Relaxed structures: Al3Se2S

The S and Se atoms of Al3Se2S were arranged in different patterns on the sites that they share. All patterns used one cell of 12 atoms with 6 of these sites, and the atoms and the lattice relaxed.

Al3Se2S (C2/m), Immm order, relaxed in r2SCAN (VASP):
{"group": "C2/m", "cell": {"a": 6.542, "b": 11.32, "c": 3.794, "beta": 125.12}, "sites": [["Al", "2a", 0, 0, 0], ["Al", "4g", 0, 0.343, 0], ["S", "2d", 0, 0.5, 0.5], ["Se", "4h", 0, 0.1634, 0.5]]}

Al3Se2S (C2/m), Immm order, relaxed in PBEsol (VASP):
{"group": "C2/m", "cell": {"a": 6.524, "b": 11.169, "c": 3.792, "beta": 125.36}, "sites": [["Al", "2a", 0, 0, 0], ["Al", "4g", 0, 0.3431, 0], ["S", "2d", 0, 0.5, 0.5], ["Se", "4h", 0, 0.1656, 0.5]]}

Al3Se2S (C2/c), relaxed in PBEsol (VASP):
{"group": "C2/c", "cell": {"a": 6.554, "b": 11.201, "c": 6.484, "beta": 108.79}, "sites": [["Al", "4d", 0.25, 0.25, 0.5], ["Al", "8f", 0.2368, 0.0786, 0.9979], ["S", "4e", 0, 0.0799, 0.25], ["Se", "4e", 0, 0.2498, 0.75], ["Se", "4e", 0, 0.4177, 0.25]]}

Al3Se2S (C2/m), C2/m order, relaxed in PBEsol (VASP):
{"group": "C2/m", "cell": {"a": 6.548, "b": 11.209, "c": 6.481, "beta": 108.98}, "sites": [["Al", "4i", 0.2384, 0, 0.7404], ["Al", "8j", 0.2486, 0.1712, 0.258], ["S", "4h", 0, 0.1686, 0.5], ["Se", "2a", 0, 0, 0], ["Se", "2d", 0, 0.5, 0.5], ["Se", "4g", 0, 0.3329, 0]]}
